Relaxed structures: La4SnPTe2

One point defect at a time was put into La4SnPTe2: Te-on-Sn antisite; Sn-on-La antisite (next to 1 P, 2 Sn and 3 Te). The perfect cell has 32 atoms. Its lattice was held, and the atoms relaxed.

A neutral Te-on-Sn antisite in La4SnPTe2 (P2/m), 32-atom cell, relaxed in r2SCAN:
{"group": "C2/m", "cell": {"a": 15.672, "b": 18.086, "c": 9.141, "beta": 124.82}, "sites": [["La", "4i", 0.2457, 0.5, 0.2245], ["La", "4i", 0.2496, 0.5, 0.7754], ["La", "8j", 0.0111, 0.375, 0.7685], ["La", "8j", 0.0127, 0.1271, 0.7664], ["La", "8j", 0.246, 0.25, 0.2236], ["P", "8j", 0.2491, 0.1244, 0.9998], ["Sn", "2b", 0, 0.5, 0], ["Sn", "4g", 0, 0.249, 0], ["Te", "2a", 0, 0, 0], ["Te", "2c", 0, 0, 0.5], ["Te", "2d", 0, 0.5, 0.5], ["Te", "4h", 0, 0.2507, 0.5], ["Te", "8j", 0.2486, 0.1245, 0.4968]]}

A neutral Te-on-Sn antisite in La4SnPTe2 (P2/m), 32-atom cell, relaxed in PBEsol:
{"group": "C2/m", "cell": {"a": 15.434, "b": 17.788, "c": 8.987, "beta": 124.93}, "sites": [["La", "4i", 0.2469, 0.5, 0.2264], ["La", "4i", 0.2497, 0.5, 0.7741], ["La", "8j", 0.0107, 0.375, 0.7656], ["La", "8j", 0.012, 0.1264, 0.7645], ["La", "8j", 0.2473, 0.25, 0.2256], ["P", "8j", 0.2492, 0.1245, 0.9998], ["Sn", "2b", 0, 0.5, 0], ["Sn", "4g", 0, 0.2492, 0], ["Te", "2a", 0, 0, 0], ["Te", "2c", 0, 0, 0.5], ["Te", "2d", 0, 0.5, 0.5], ["Te", "4h", 0, 0.2505, 0.5], ["Te", "8j", 0.249, 0.1246, 0.4975]]}

A neutral Sn-on-La antisite (next to 1 P, 2 Sn and 3 Te) in La4SnPTe2 (P2/m), 32-atom cell, relaxed in r2SCAN:
32
Lattice="5.2228 0 7.5023 -7.8361 9.0432 0.0032 -7.8361 -9.0432 0.0032" pbc="T T T"
Sn -7.819 -4.528 0.01
P -11.757 -2.259 0.032
P -3.921 -2.262 0.029
Sn -15.655 0.007 0.013
Sn -7.852 -0.008 0.044
P -3.917 2.261 0.028
Sn -7.852 4.53 0.044
Sn -6.38 -6.782 1.221
La -10.522 -4.54 1.717
La -10.56 0.006 1.714
La -2.686 0.018 1.714
La -10.56 4.516 1.714
La -6.448 -2.265 1.789
La -6.461 2.261 1.769
La -6.448 6.787 1.789
Te -5.244 -4.508 3.8
Te -9.15 -2.261 3.763
Te -1.314 -2.26 3.76
Te -5.217 -0.009 3.779
Te 2.592 -0.014 3.797
Te -9.156 2.261 3.761
Te -1.317 2.261 3.77
Te -5.217 4.53 3.779
La -3.999 -6.782 5.76
La 0.068 -4.52 5.816
La -3.98 -2.278 5.786
La -7.768 -0.002 5.819
La 0.063 0.011 5.832
La -3.952 2.261 5.754
La 0.063 4.511 5.832
La -3.98 6.8 5.786
P -6.512 2.261 7.409

A neutral Sn-on-La antisite (next to 1 P, 2 Sn and 3 Te) in La4SnPTe2 (P2/m), 32-atom cell, relaxed in PBEsol:
32
Lattice="5.146 0 7.3684 -7.7171 8.8939 0.0005 -7.7171 -8.8939 0.0005" pbc="T T T"
Sn -7.705 -4.442 0.013
P -11.581 -2.22 0.028
P -3.864 -2.226 0.028
Sn -7.736 -0.012 0.038
P -3.858 2.223 0.027
Sn -7.736 4.459 0.038
Sn -7.705 8.889 0.013
Sn -6.259 -6.67 1.227
La -10.377 -4.459 1.696
La -2.688 -4.453 1.695
La -10.405 0.006 1.696
La -2.66 0.012 1.696
La -6.344 -2.225 1.778
La -6.355 2.223 1.754
La -6.344 6.672 1.778
Te -5.184 -4.475 3.706
Te -9.013 -2.223 3.694
Te -1.296 -2.224 3.694
Te -5.138 -0.007 3.711
Te 2.533 0.028 3.706
Te -9.013 2.223 3.698
Te -1.253 2.223 3.673
Te -5.138 4.454 3.711
La -3.941 -6.67 5.647
La -3.886 2.223 5.623
La 0.078 -4.443 5.704
La -3.933 -2.248 5.657
La -7.639 -0.004 5.705
La 0.071 0.007 5.718
La 0.071 4.44 5.718
La -3.933 6.695 5.657
P -6.386 2.223 7.275
